Computed properties of SrMgSeTe (R3m)

This crystal was derived from BaMgSTe (R3m; itself made from CaMgS2 by substitution) by replacing S by Se, then replacing Ba by Sr.

How was it computed?
Structure relaxed by PBE in the program VASP. Also run on that structure: G0W0@PBE (VASP). Relaxed separately: the machine-learned potential PET-OMat-S and r2SCAN (GPAW).

Computing times, on virtual CPUs of a shared server
Method | k-points | One run
PBE (VASP) | 8×8×8 | not given
r2SCAN (GPAW) | 8×8×8 | 6.1 min on 8 CPUs
PBE0@PBE (GPAW) | 4×4×4 | 3.5 min on 2 CPUs
G0W0@PBE (VASP) | 4×4×4 | not given
PET-OMat-S | n/a | under 1 s on 1 CPU
One run is the wall time to compute the 4-atom cell from scratch, at fixed geometry with those k-points, plus any analysis of its bands, orbitals and charges, which differs between methods.

The G0W0@PBE gap is rough, as its k-mesh is coarse. Spin-orbit coupling is left out of the properties listed below, though the crystal holds Te.

What does the calculation predict?
Band gap (eV): PBE gives 1.76, G0W0@PBE gives 2.82, r2SCAN gives 2.45
Formation energy (eV/atom): PBE gives −1.402, PET-OMat-S gives −1.405
Volume per atom (Å³): PBE gives 28.85, PET-OMat-S gives 28.87, r2SCAN gives 28.57
Bulk modulus (GPa): PBE gives 43, PET-OMat-S gives 42
Harmonic-mean electron mass (m_e): PBE gives 0.168
Harmonic-mean hole mass (m_e): PBE gives 0.41
Shear modulus (GPa): PBE gives 21, PET-OMat-S gives 20
Highest TO phonon at Γ (cm⁻¹): PBE gives 227, PET-OMat-S gives 228

In PBE the gap is direct; the valence edge is mainly Te p; the conduction edge is mainly Se s and Mg s.

What is known of its stability?
At 0 K, PBE finds no imaginary vibration at the zone centre.

Where are the atoms?
Trigonal, R3m (No. 160, hexagonal axes), with a = 4.334 Å, c = 21.279 Å
Mg 3a (0, 0, 0.4963)
Se 3a (0, 0, 0.7593)
Te 3a (0, 0, 0.2379)
Sr 3a (0, 0, 0.0064)

Sr has 3 Se at 3.10 and 3 Te at 3.31 Å; Mg has 3 Se at 2.92 and 3 Te at 2.97 Å.